Relaxed structures: La2NiCdSb4

One point defect at a time was put into La2NiCdSb4: Ni-on-Cd antisite; Ni-on-Sb antisite (site 2 of 3). The perfect cell has 32 atoms. Its lattice was held, and the atoms relaxed.

La2NiCdSb4 (P-4m2), relaxed in r2SCAN:
{"group": "P-4m2", "cell": {"a": 4.373, "c": 10.954}, "sites": [["Cd", "1b", 0.5, 0.5, 0], ["La", "2g", 0, 0.5, 0.2614], ["Ni", "1a", 0, 0, 0], ["Sb", "1c", 0.5, 0.5, 0.5], ["Sb", "1d", 0, 0, 0.5], ["Sb", "2g", 0, 0.5, 0.8414]]}

La2NiCdSb4 (P-4m2), relaxed in PBEsol:
{"group": "P-4m2", "cell": {"a": 4.339, "c": 10.607}, "sites": [["Cd", "1b", 0.5, 0.5, 0], ["La", "2g", 0, 0.5, 0.2577], ["Ni", "1a", 0, 0, 0], ["Sb", "1c", 0.5, 0.5, 0.5], ["Sb", "1d", 0, 0, 0.5], ["Sb", "2g", 0, 0.5, 0.8374]]}

A neutral Ni-on-Cd antisite in La2NiCdSb4 (P-4m2), 32-atom cell, relaxed in r2SCAN:
{"group": "I-4m2", "cell": {"a": 8.746, "c": 21.908}, "sites": [["Cd", "2b", 0, 0, 0.5], ["Cd", "4f", 0, 0.5, 0.5004], ["La", "8i", 0, 0.2484, 0.8712], ["La", "8i", 0, 0.2539, 0.3703], ["Ni", "2a", 0, 0, 0], ["Ni", "8g", 0.2471, 0.2471, 0.5], ["Sb", "2c", 0, 0.5, 0.25], ["Sb", "2d", 0, 0.5, 0.75], ["Sb", "4e", 0, 0, 0.2501], ["Sb", "8h", 0.2499, 0.2501, 0.25], ["Sb", "8i", 0, 0.2343, 0.068], ["Sb", "8i", 0, 0.2484, 0.5803]]}

A neutral Ni-on-Cd antisite in La2NiCdSb4 (P-4m2), 32-atom cell, relaxed in PBEsol:
{"group": "I-4m2", "cell": {"a": 8.677, "c": 21.213}, "sites": [["Cd", "2c", 0, 0.5, 0.25], ["Cd", "4e", 0, 0, 0.2512], ["La", "8i", 0, 0.245, 0.1222], ["La", "8i", 0, 0.2517, 0.6231], ["Ni", "2d", 0, 0.5, 0.75], ["Ni", "8h", 0.246, 0.254, 0.25], ["Sb", "2a", 0, 0, 0], ["Sb", "2b", 0, 0, 0.5], ["Sb", "4f", 0, 0.5, 0.0001], ["Sb", "8g", 0.25, 0.25, 0], ["Sb", "8i", 0, 0.252, 0.3328], ["Sb", "8i", 0, 0.2648, 0.8193]]}

A neutral Ni-on-Sb antisite (site 2 of 3) in La2NiCdSb4 (P-4m2), 32-atom cell, relaxed in r2SCAN:
{"group": "I-4m2", "cell": {"a": 8.746, "c": 21.908}, "sites": [["Cd", "2a", 0, 0, 0], ["Cd", "2b", 0, 0, 0.5], ["Cd", "4f", 0, 0.5, 0.5003], ["La", "8i", 0, 0.2492, 0.371], ["La", "8i", 0, 0.2495, 0.8657], ["Ni", "2c", 0, 0.5, 0.25], ["Ni", "8g", 0.2483, 0.2483, 0], ["Sb", "2d", 0, 0.5, 0.75], ["Sb", "4e", 0, 0, 0.2513], ["Sb", "8h", 0.2229, 0.2771, 0.25], ["Sb", "8i", 0, 0.2495, 0.0793], ["Sb", "8i", 0, 0.2509, 0.5794]]}

A neutral Ni-on-Sb antisite (site 2 of 3) in La2NiCdSb4 (P-4m2), 32-atom cell, relaxed in PBEsol:
{"group": "I-4m2", "cell": {"a": 8.677, "c": 21.213}, "sites": [["Cd", "2a", 0, 0, 0], ["Cd", "2b", 0, 0, 0.5], ["Cd", "4f", 0, 0.5, 0.5005], ["La", "8i", 0, 0.2495, 0.868], ["La", "8i", 0, 0.2497, 0.3725], ["Ni", "2c", 0, 0.5, 0.25], ["Ni", "8g", 0.2484, 0.2484, 0], ["Sb", "2d", 0, 0.5, 0.75], ["Sb", "4e", 0, 0, 0.2514], ["Sb", "8h", 0.2244, 0.2756, 0.25], ["Sb", "8i", 0, 0.2496, 0.0815], ["Sb", "8i", 0, 0.2507, 0.5816]]}
